Relaxed structures: ScCu3Se3

Hydrostatic pressure was applied to ScCu3Se3. The atoms and the lattice relaxed at each pressure.

ScCu3Se3 (R-3), at 5 GPa, relaxed in r2SCAN (VASP):
{"group": "R-3", "cell": {"a": 6.677, "c": 18.946}, "sites": [["Cu", "18f", 0.0024, 0.3538, 0.3723], ["Sc", "6c", 0, 0, 0.1672], ["Se", "18f", 0, 0.3211, 0.5768]]}

ScCu3Se3 (R-3), at 5 GPa, relaxed in PBEsol (VASP):
{"group": "R-3", "cell": {"a": 6.61, "c": 18.647}, "sites": [["Cu", "18f", 0.0047, 0.3611, 0.3728], ["Sc", "6c", 0, 0, 0.1677], ["Se", "18f", 0.0013, 0.3146, 0.5758]]}

ScCu3Se3 (R-3), at 10 GPa, relaxed in r2SCAN (VASP):
{"group": "R-3", "cell": {"a": 6.566, "c": 18.654}, "sites": [["Cu", "18f", 0.0046, 0.6447, 0.3722], ["Sc", "6c", 0, 0, 0.1675], ["Se", "18f", 0.0012, 0.686, 0.5758]]}

ScCu3Se3 (R-3), at 10 GPa, relaxed in PBEsol (VASP):
{"group": "R-3", "cell": {"a": 6.5, "c": 18.386}, "sites": [["Cu", "18f", 0.0083, 0.6399, 0.3724], ["Sc", "6c", 0, 0, 0.168], ["Se", "18f", 0.0029, 0.6943, 0.5747]]}

ScCu3Se3 (R-3), at 15 GPa, relaxed in r2SCAN (VASP):
{"group": "R-3", "cell": {"a": 6.474, "c": 18.423}, "sites": [["Cu", "18f", 0.0072, 0.3652, 0.372], ["Sc", "6c", 0, 0, 0.1678], ["Se", "18f", 0.0024, 0.3108, 0.575]]}

ScCu3Se3 (R-3), at 15 GPa, relaxed in PBEsol (VASP):
{"group": "R-3", "cell": {"a": 6.407, "c": 18.181}, "sites": [["Cu", "18f", 0.0123, 0.6372, 0.372], ["Sc", "6c", 0, 0, 0.1683], ["Se", "18f", 0.0047, 0.7007, 0.5738]]}
